Relaxed structures: Ru2CuAl6

Films of Ru2CuAl6 with (100) faces were cut to different thicknesses. Each has the bulk's composition, and bare surfaces. Indices refer to the conventional cell of the ordered crystal (C2/m). On the tetragonal axes of the simpler crystal in which Cu and Ru aren't told apart, (100) is of the type {001}. The in-plane lattice was held at the bulk's, and all atoms relaxed.

Ru2CuAl6 (C2/m), relaxed in r2SCAN (VASP):
{"group": "C2/m", "cell": {"a": 8.948, "b": 3.135, "c": 9.435, "beta": 110.45}, "sites": [["Al", "4i", 0.1535, 0.5, 0.8867], ["Al", "4i", 0.1583, 0.5, 0.5521], ["Al", "4i", 0.1639, 0.5, 0.2209], ["Cu", "2a", 0, 0, 0], ["Ru", "4i", 0.0017, 0, 0.3317]]}

Ru2CuAl6 (C2/m), relaxed in PBEsol (GPAW):
{"group": "C2/m", "cell": {"a": 8.925, "b": 3.145, "c": 9.49, "beta": 110.61}, "sites": [["Al", "4i", 0.1537, 0.5, 0.8862], ["Al", "4i", 0.1584, 0.5, 0.5517], ["Al", "4i", 0.164, 0.5, 0.2221], ["Cu", "2a", 0, 0, 0], ["Ru", "4i", 0.0011, 0, 0.332]]}

The (100) surface of Ru2CuAl6 (C2/m), 4.2 Å film, relaxed in r2SCAN (VASP):
9
Lattice="9.4363 0 0 0 3.1347 0 0 0 15.738" pbc="T T F"
Al 0.077 0 6.513
Al 3.042 0 6.51
Al 6.282 0 6.588
Cu 1.561 1.567 7.869
Ru 4.677 1.567 7.865
Ru 7.882 1.567 7.873
Al 0.081 0 9.228
Al 3.045 0 9.225
Al 6.276 0 9.15

The (100) surface of Ru2CuAl6 (C2/m), 4.2 Å film, relaxed in PBEsol (GPAW):
9
Lattice="9.4927 0 0 0 3.144 0 0 0 15.738" pbc="T T F"
Al 0.064 0 6.511
Al 3.076 0 6.51
Al 6.317 0 6.583
Cu 1.571 1.572 7.869
Ru 4.708 1.572 7.868
Ru 7.926 1.572 7.87
Al 0.065 0 9.228
Al 3.077 0 9.227
Al 6.316 0 9.155

The (100) surface of Ru2CuAl6 (C2/m), 8.4 Å film, relaxed in r2SCAN (VASP):
18
Lattice="9.4363 0 0 0 3.1347 0 0 0 19.9137" pbc="T T F"
Al 2.977 0 6.474
Al 0.172 0 6.559
Al 6.335 0 6.551
Ru 4.73 1.567 7.777
Ru 7.931 1.567 7.843
Cu 1.486 1.567 8.116
Al 3.141 0 9.124
Al 6.305 0 9.143
Al 9.385 0 9.282
Al 4.735 1.567 10.631
Al 1.543 1.567 10.79
Al 7.815 1.567 10.771
Cu 3.198 0 11.798
Ru 6.189 0 12.07
Ru 9.39 0 12.136
Al 1.706 1.567 13.44
Al 4.511 1.567 13.355
Al 7.785 1.567 13.362

The (100) surface of Ru2CuAl6 (C2/m), 8.4 Å film, relaxed in PBEsol (GPAW):
18
Lattice="9.4927 0 0 0 3.144 0 0 0 19.9137" pbc="T T F"
Al 3.017 0 6.474
Al 6.376 0 6.548
Al 0.168 0 6.566
Ru 4.768 1.572 7.787
Ru 7.981 1.572 7.848
Cu 1.485 1.572 8.13
Al 3.165 0 9.122
Al 6.352 0 9.141
Al 9.426 0 9.295
Al 4.778 1.572 10.619
Al 1.547 1.572 10.792
Al 7.852 1.572 10.773
Cu 3.226 0 11.783
Ru 6.223 0 12.065
Ru 9.436 0 12.126
Al 4.543 1.572 13.348
Al 1.695 1.572 13.439
Al 7.828 1.572 13.366

The (100) surface of Ru2CuAl6 (C2/m), 12.5 Å film, relaxed in r2SCAN (VASP):
27
Lattice="9.4363 0 0 0 3.1347 0 0 0 24.0894" pbc="T T F"
Al 2.966 0 6.42
Al 0.168 0 6.505
Al 6.327 0 6.54
Ru 4.7 1.567 7.753
Ru 7.928 1.567 7.819
Cu 1.513 1.567 8.069
Al 3.15 0 9.086
Al 6.283 0 9.142
Al 9.404 0 9.229
Al 1.581 1.567 10.747
Al 4.69 1.567 10.665
Al 7.839 1.567 10.716
Cu 3.122 0 12.045
Ru 6.252 0 12.01
Ru 9.429 0 12.079
Al 4.664 1.567 13.342
Al 1.555 1.567 13.424
Al 7.842 1.567 13.374
Al 6.277 0 14.86
Al 9.398 0 14.947
Al 3.094 0 15.003
Cu 4.732 1.567 16.021
Ru 1.544 1.567 16.337
Ru 7.753 1.567 16.271
Al 9.354 0 17.55
Al 6.077 0 17.585
Al 3.279 0 17.669

The (100) surface of Ru2CuAl6 (C2/m), 12.5 Å film, relaxed in PBEsol (GPAW):
27
Lattice="9.4927 0 0 0 3.144 0 0 0 24.0894" pbc="T T F"
Al 3.007 0 6.443
Al 0.161 0 6.531
Al 6.368 0 6.559
Ru 4.738 1.572 7.789
Ru 7.978 1.572 7.846
Cu 1.514 1.572 8.094
Al 3.172 0 9.105
Al 6.33 0 9.161
Al 9.451 0 9.253
Al 4.732 1.572 10.666
Al 7.882 1.572 10.722
Al 1.586 1.572 10.758
Cu 3.141 0 12.045
Ru 6.296 0 12.014
Ru 9.478 0 12.075
Al 4.696 1.572 13.332
Al 1.55 1.572 13.423
Al 7.893 1.572 13.367
Al 6.324 0 14.837
Al 9.445 0 14.928
Al 3.11 0 14.984
Cu 4.768 1.572 15.995
Ru 7.796 1.572 16.243
Ru 1.544 1.572 16.301
Al 9.407 0 17.53
Al 3.275 0 17.646
Al 6.121 0 17.559

The (100) surface of Ru2CuAl6 (C2/m), 16.7 Å film, relaxed in r2SCAN (VASP):
36
Lattice="9.4363 0 0 0 3.1347 0 0 0 28.2651" pbc="T T F"
Al 2.959 0 6.42
Al 0.167 0 6.502
Al 6.326 0 6.542
Ru 4.7 1.567 7.768
Ru 7.927 1.567 7.823
Cu 1.504 1.567 8.073
Al 3.14 0 9.082
Al 6.289 0 9.14
Al 9.4 0 9.228
Al 4.689 1.567 10.644
Al 1.582 1.567 10.734
Al 7.836 1.567 10.712
Cu 3.13 0 12.044
Ru 6.243 0 12.008
Ru 9.425 0 12.06
Al 4.679 1.567 13.32
Al 1.549 1.567 13.398
Al 7.836 1.567 13.369
Al 3.127 0 14.945
Al 6.257 0 14.867
Al 9.406 0 14.896
Cu 4.676 1.567 16.221
Ru 7.817 1.567 16.205
Ru 1.563 1.567 16.258
Al 6.224 0 17.531
Al 3.117 0 17.621
Al 9.406 0 17.553
Al 7.842 1.567 19.037
Al 1.517 1.567 19.125
Al 4.666 1.567 19.183
Cu 6.302 0 20.192
Ru 9.315 0 20.442
Ru 3.106 0 20.497
Al 1.48 1.567 21.723
Al 4.847 1.567 21.845
Al 7.638 1.567 21.763

The (100) surface of Ru2CuAl6 (C2/m), 16.7 Å film, relaxed in PBEsol (GPAW):
36
Lattice="9.4927 0 0 0 3.144 0 0 0 28.2651" pbc="T T F"
Al 2.995 0 6.439
Al 0.162 0 6.519
Al 6.364 0 6.552
Ru 4.735 1.572 7.793
Ru 7.976 1.572 7.839
Cu 1.509 1.572 8.096
Al 3.165 0 9.099
Al 6.335 0 9.152
Al 9.445 0 9.246
Al 4.731 1.572 10.65
Al 1.585 1.572 10.745
Al 7.878 1.572 10.723
Cu 3.149 0 12.047
Ru 6.286 0 12.019
Ru 9.476 0 12.063
Al 4.709 1.572 13.321
Al 1.55 1.572 13.402
Al 7.887 1.572 13.372
Al 3.143 0 14.944
Al 6.302 0 14.863
Al 9.458 0 14.893
Ru 1.567 1.572 16.246
Cu 4.704 1.572 16.218
Ru 7.869 1.572 16.202
Al 6.267 0 17.52
Al 9.467 0 17.542
Al 3.122 0 17.615
Al 7.9 1.572 19.02
Al 1.518 1.572 19.113
Al 4.688 1.572 19.166
Cu 6.344 0 20.169
Ru 9.369 0 20.426
Ru 3.118 0 20.473
Al 1.489 1.572 21.713
Al 7.69 1.572 21.746
Al 4.857 1.572 21.826
